Relaxed structures: Hf2Ti4C3N3

The amount of Fe in Hf2Ti4C3N3 was varied, by putting it in place of one Ti atom (site 1 of 4) in cells of 24 and 12 atoms. In each cell the atoms and the lattice relaxed.

Hf2Ti4C3N3 (Cm), relaxed in PBEsol:
{"group": "Cm", "cell": {"a": 15.945, "b": 3.092, "c": 5.354, "beta": 109.55}, "sites": [["C", "2a", 0.0827, 0.5, 0.2477], ["C", "2a", 0.2439, 0.5, 0.7439], ["C", "2a", 0.4233, 0.5, 0.2584], ["Hf", "2a", 0.3329, 0.5, 0.4987], ["Hf", "2a", 0.3333, 0, 0.9998], ["N", "2a", 0.0839, 0, 0.7529], ["N", "2a", 0.2455, 0, 0.2457], ["N", "2a", 0.4204, 0, 0.7512], ["Ti", "2a", 0.0038, 0.5, 0.5022], ["Ti", "2a", 0.0046, 0, 0.0062], ["Ti", "2a", 0.1625, 0.5, 0.9959], ["Ti", "2a", 0.1631, 0, 0.4974]]}

Fe substituting for Ti (site 1 of 4) in Hf2Ti4C3N3 (Cm), 12.5% Fe, relaxed in r2SCAN:
24
Lattice="1.7902 -3.1052 -5.0738 -1.7915 -3.1046 5.073 -7.9776 1.5508 0.0288" pbc="T T T"
C 0.106 -3.104 -3.768
N -2.7 -1.554 -3.805
Ti -4.441 -1.557 -2.558
Ti -7.018 -3.112 -2.503
Hf -1.723 -3.111 -2.507
N -0.832 -4.662 -1.255
C -3.619 -3.098 -1.293
N -0.825 -1.55 -1.255
N -6.214 -1.554 -1.217
Hf -2.642 -4.661 0.006
Ti -5.414 -3.071 -0.026
Hf -2.634 -1.552 0.006
Ti -5.416 -0.035 -0.018
Ti -7.92 -4.655 0.051
Fe -7.96 -1.557 0.18
C -7.115 -3.104 1.276
C -1.689 -3.106 1.326
N -4.49 -1.552 1.259
C -7.111 -0.005 1.273
Hf -3.552 -3.101 2.515
Ti -6.288 -1.551 2.523
Ti -8.81 -3.098 2.571
C -5.406 -3.112 3.777
N -7.99 -1.554 3.834

Fe substituting for Ti (site 1 of 4) in Hf2Ti4C3N3 (Cm), 12.5% Fe, relaxed in PBEsol:
24
Lattice="1.7762 -3.0831 -5.0422 -1.7772 -3.0827 5.0416 -7.9197 1.5402 0.0266" pbc="T T T"
C 0.113 -3.083 -3.75
Ti -4.425 -1.543 -2.561
Ti -6.974 -3.086 -2.472
Hf -1.716 -3.09 -2.503
C -3.601 -3.076 -1.292
N -0.813 -4.629 -1.248
N -6.176 -1.541 -1.214
N -0.808 -1.537 -1.248
Ti -7.874 -4.623 0.024
Hf -2.622 -4.63 -0.001
Ti -5.363 -3.049 -0.024
Hf -2.614 -1.539 -0.005
Ti -5.363 -0.031 -0.017
Fe -7.881 -1.547 0.281
N -4.468 -4.628 1.241
N -4.469 -1.538 1.236
C -7.069 -3.073 1.266
C -1.657 -3.083 1.314
C -7.066 -0.016 1.261
Hf -3.526 -3.08 2.487
Ti -6.24 -1.539 2.512
Ti -8.754 -3.081 2.571
C -5.371 -3.09 3.744
N -7.93 -1.543 3.805

Fe substituting for Ti (site 1 of 4) in Hf2Ti4C3N3 (Cm), 25% Fe, relaxed in r2SCAN:
12
Lattice="0 3.1056 0 1.7806 0 -5.0572 -7.9091 -1.5528 0.0358" pbc="T T T"
Fe -6.044 1.553 -4.785
C -5.303 0 -3.807
N -2.679 1.553 -3.813
C 0.127 0 -3.743
Ti -4.425 1.553 -2.579
Ti -6.977 0 -2.476
Hf -1.705 0 -2.53
C -3.584 0 -1.303
N -0.827 1.553 -1.27
N -6.178 1.553 -1.202
Ti -5.393 0 -0.047
Hf -2.582 1.553 -0.011

Fe substituting for Ti (site 1 of 4) in Hf2Ti4C3N3 (Cm), 25% Fe, relaxed in PBEsol:
12
Lattice="0 3.0811 0 1.7645 -0.0001 -5.0262 -7.8546 -1.5406 0.0294" pbc="T T T"
Fe -6.006 1.541 -4.728
C -5.284 0 -3.799
N -2.67 1.541 -3.806
C 0.141 0 -3.728
Ti -4.402 1.54 -2.561
Hf -1.702 0 -2.533
Ti -6.94 0 -2.447
C -3.567 0 -1.306
N -0.807 1.54 -1.267
N -6.141 1.54 -1.197
Ti -5.338 0 -0.047
Hf -2.56 1.541 -0.021
